Crystal record: Mn2Ni4HgGe (R-3m)

Mn2Ni4HgGe was modelled from Mn2Co4HgGe (C2/m; itself made from Ni2MnGa by substitution) by replacing Co by Ni.

Method
Structure relaxed by PBE in the program VASP. Also run on that structure: r2SCAN (our DFT code). Relaxed separately: the machine-learned potential SevenNet-l3i5 and LDA (our DFT code).

Computing times, on virtual CPUs of a shared Intel Xeon (Granite Rapids) server
Method | k-points | One run
PBE (VASP) | 10×10×10 | not given
LDA (our DFT code) | 10×10×10 | 2.3 min on 2 CPUs
r2SCAN (our DFT code) | 10×10×10 | 2.8 min on 4 CPUs
SevenNet-l3i5 | n/a | under 1 s on 1 CPU
One run is the wall time to compute the 8-atom cell from scratch, at fixed geometry with those k-points, plus any analysis of its bands, orbitals and charges, which differs between methods.

The density of states is a broadened average over interpolated bands, and can be 20% or more from the value at the Fermi level itself. The formation energy's elemental references include antiferromagnetic fcc Mn. The spins were started parallel, and another order may lie lower.

Structure
data_Mn2Ni4HgGe
_symmetry_space_group_name_H-M 'R-3m'
_symmetry_Int_Tables_number 166
_cell_length_a 4.185
_cell_length_b 4.185
_cell_length_c 20.77
_cell_angle_alpha 90
_cell_angle_beta 90
_cell_angle_gamma 120
loop_
_atom_site_label
_atom_site_fract_x
_atom_site_fract_y
_atom_site_fract_z
Mn1 0 0 0.2488
Ni1 0 0 0.1144
Ni2 0 0 0.3692
Ge1 0 0 0
Hg1 0 0 0.5

Stability
At 0 K, SevenNet-l3i5 finds almost no stiffness against one strain.

Properties
Method | Formation energy (eV/atom) | Spin moment per atom (μB) | Volume per atom (Å³) | Density of states at E_F (states/eV per atom)
PBE | −0.075 | 1.04 | 13.13 | 0.68
SevenNet-l3i5 | −0.091 | n/a | 12.96 | n/a
r2SCAN | n/a | 1.18 | n/a | 0.70
LDA | −0.028 | 0.96 | 11.98 | 0.66

It has no band gap in PBE, and the states at the Fermi level are mainly Ni d and Mn d.